Relaxed structures: LiMn4O8

A uniaxial stress strained LiMn4O8 along [0001]. Positive strain is tensile. Indices refer to the conventional cell of the ordered crystal (R-3m). The atoms and the rest of the lattice relaxed, so that the only stress is the imposed one.

LiMn4O8 (R-3m), -1% uniaxial strain along [0001], spin-polarized, relaxed in PBEsol (Quantum ESPRESSO):
{"group": "R-3m", "cell": {"a": 5.639, "c": 14.879}, "sites": [["Li", "3b", 0, 0, 0.5], ["Mn", "3a", 0, 0, 0], ["Mn", "9e", 0, 0.5, 0], ["O", "6c", 0, 0, 0.2685], ["O", "18h", 0.0039, 0.502, 0.2662]]}

LiMn4O8 (R-3m), +1% uniaxial strain along [0001], spin-polarized, relaxed in PBEsol (Quantum ESPRESSO):
{"group": "R-3m", "cell": {"a": 5.635, "c": 15.179}, "sites": [["Li", "3b", 0, 0, 0.5], ["Mn", "3a", 0, 0, 0], ["Mn", "9e", 0, 0.5, 0], ["O", "6c", 0, 0, 0.2697], ["O", "18h", 0.004, 0.502, 0.2674]]}

LiMn4O8 (R-3m), +2% uniaxial strain along [0001], spin-polarized, relaxed in PBEsol (Quantum ESPRESSO):
{"group": "R-3m", "cell": {"a": 5.633, "c": 15.329}, "sites": [["Li", "3b", 0, 0, 0.5], ["Mn", "3a", 0, 0, 0], ["Mn", "9e", 0, 0.5, 0], ["O", "6c", 0, 0, 0.2703], ["O", "18h", 0.004, 0.502, 0.268]]}

LiMn4O8 (R-3m), +2% uniaxial strain along [0001], other dimensions held, spin-polarized, relaxed in PBEsol (Quantum ESPRESSO):
{"group": "R-3m", "cell": {"a": 5.637, "c": 15.329}, "sites": [["Li", "3b", 0, 0, 0.5], ["Mn", "3a", 0, 0, 0], ["Mn", "9e", 0, 0.5, 0], ["O", "6c", 0, 0, 0.2703], ["O", "18h", 0.004, 0.502, 0.268]]}
